Relaxed structures: Ni2CuSn4

Films of Ni2CuSn4 were cut with (0001) or (10-11) faces. Each has the bulk's composition, and bare surfaces. Indices refer to the conventional cell of the ordered crystal (R-3m). The in-plane lattice was held at the bulk's, and all atoms relaxed.

The (0001) surface of Ni2CuSn4 (R-3m), 8.6 Å film, relaxed in r2SCAN:
7
Lattice="4.1774 0 0 -2.0887 3.6177 0 0 0 19.7905" pbc="T T F"
Sn 0 0 6.486
Ni 0 2.412 7.426
Sn 2.089 1.206 8.531
Cu 0 2.412 9.895
Sn 0 0 11.259
Ni 0 2.412 12.365
Sn 2.089 1.206 13.305

The (0001) surface of Ni2CuSn4 (R-3m), 8.6 Å film, relaxed in PBEsol:
7
Lattice="4.1577 0 0 -2.0789 3.6007 0 0 0 19.7905" pbc="T T F"
Sn 0 0 6.512
Ni 0 2.4 7.437
Sn 2.079 1.2 8.567
Cu 0 2.4 9.895
Sn 0 0 11.224
Ni 0 2.4 12.354
Sn 2.079 1.2 13.278

The (10-11) surface of Ni2CuSn4 (R-3m), 10.7 Å film, relaxed in r2SCAN:
21
Lattice="4.1774 0 0 -2.0887 8.7163 0 0 0 22.862" pbc="T T F"
Sn 2.089 7.086 6.755
Sn 0 3.158 6.946
Ni 0 5.804 7.622
Cu 0 8.252 8.012
Ni 2.089 2.06 8.192
Sn 2.089 4.637 8.558
Sn 0 0.745 9.085
Sn 0 6.556 10.113
Sn 2.089 2.567 10.69
Ni 2.089 5.237 11.158
Cu 2.089 7.718 11.431
Ni 0 1.482 11.704
Sn 0 4.152 12.172
Sn 2.089 0.163 12.749
Sn 2.089 5.974 13.777
Sn 0 2.082 14.304
Ni 0 4.659 14.67
Cu 0 7.183 14.85
Ni 2.089 0.915 15.24
Sn 2.089 3.561 15.916
Sn 2.089 8.349 16.107

The (10-11) surface of Ni2CuSn4 (R-3m), 10.7 Å film, relaxed in PBEsol:
21
Lattice="4.1577 0 0 -2.0789 8.6715 0 0 0 22.862" pbc="T T F"
Sn 2.079 7.035 6.765
Sn 0 3.111 6.98
Ni 0 5.753 7.616
Cu 0 8.205 7.988
Ni 2.079 2.025 8.204
Sn 2.079 4.602 8.58
Sn 0 0.698 9.123
Sn 0 6.542 10.097
Sn 2.079 2.543 10.697
Ni 2.079 5.217 11.149
Cu 2.079 7.678 11.431
Ni 0 1.468 11.713
Sn 0 4.142 12.164
Sn 2.079 0.142 12.764
Sn 2.079 5.987 13.739
Sn 0 2.083 14.282
Ni 0 4.66 14.658
Cu 0 7.151 14.874
Ni 2.079 0.931 15.246
Sn 2.079 3.574 15.882
Sn 2.079 8.321 16.097
